Mn3Ni4ZnO12 (Im-3)

The starting structure is that of Mn7CdO12 (Im-3), with the Mn on one of its sites replaced by Ni, and Cd replaced by Zn.

Method
VASP relaxed the atoms and the lattice in PBE+U, with PBE PAW potentials (O, Mn_pv, Ni_pv, Zn), a 520 eV cutoff, Gaussian smearing of 0.05 eV, U = 3.9 eV on Mn d, U = 6.2 eV on Ni d and 5×5×5 k-points along the computed cell's own vectors. r2SCAN was run once at that geometry, with no U, from the same starting spins. The spins are collinear and spin–orbit coupling is left out, so no moment has an orbital part. An atom's moment is the part within a sphere round it, so the atoms' moments needn't add up to the cell's. In a test, such moments on V to Ni lay typically 0.2 to 0.4 μB from measured ordered moments. In a test, a search of spin orders like the one below ended with antiparallel spins for three in four known antiferromagnets, and with parallel ones for seven in eight ferromagnets.

Computing times, on virtual CPUs of a shared Intel Xeon server
Method | k-points | Work | Runs | Total CPU time
PBE+U (VASP) | 5×5×5 | 1 cell of 20 atoms, relaxed | 10 | 7.2 h
r2SCAN (VASP) | 5×5×5 | 1 cell of 20 atoms, fixed geometry | 1 | 25 min
A total includes any relaxation, mostly from another method's geometry, and further runs for band edges, spin states, other properties or references, whose cells and meshes can differ.

A machine-learned potential finds that the relaxed structure, once disturbed, distorts and gains about 56 meV per atom or more. In a metal, r2SCAN tends to overstate moments. The PBE+U formation energy is against the pure elements, each relaxed by the same method but with no U on Mn or Ni. It includes the fitted corrections of Wang et al. (2021) that the Materials Project uses: −0.687 eV for each O, −1.668 eV for each Mn and −2.541 eV for each Ni. In a test on known compounds, such values lay typically 0.05 eV per atom from measured enthalpies, and over 0.18 in one case of ten. It doesn't show whether the crystal is stable against other compounds.

Structure
The crystal is cubic, Im-3 (No. 204), with a = 7.326 Å. These and the sites are of the conventional cell, and the computed one has 20 atoms.

Element | Site | Position | Spin moment in PBE+U (μB) | Spin moment in r2SCAN (μB)
O | 24g | 0, 0.1793, 0.3075 | −0.19 | −0.04
Mn | 6b | 0, 0, 1/2 | 3.89 | 3.76
Ni | 8c | 1/4, 1/4, 1/4 | 1.35 | 0.90
Zn | 2a | 0, 0, 0 | 0.04 | 0.03

Results
Net spin moment of the 20-atom cell: PBE+U gives 15.00 μB, r2SCAN gives 15.00 μB
Formation energy: PBE+U gives −1.283 eV/atom
Volume: PBE+U gives 9.83 Å³ per atom

In PBE+U the state given has parallel spins, and no gap or one of under 0.1 eV. Its spins started with sizes of 5 μB on Mn and 3 μB on Ni. The crystal was first relaxed from a start with parallel spins, and two other patterns of signs were then tried at that geometry. The first state is the one given. The nearest other had antiparallel spins that don't cancel, with a net moment of 8.97 μB for this cell, and lay 91 meV per atom of Mn or Ni above it. An order that wasn't tried may lie lower. The relaxation kept the symmetry of the atoms and their starting spins. Any distortions of under 0.02 Å were then averaged out.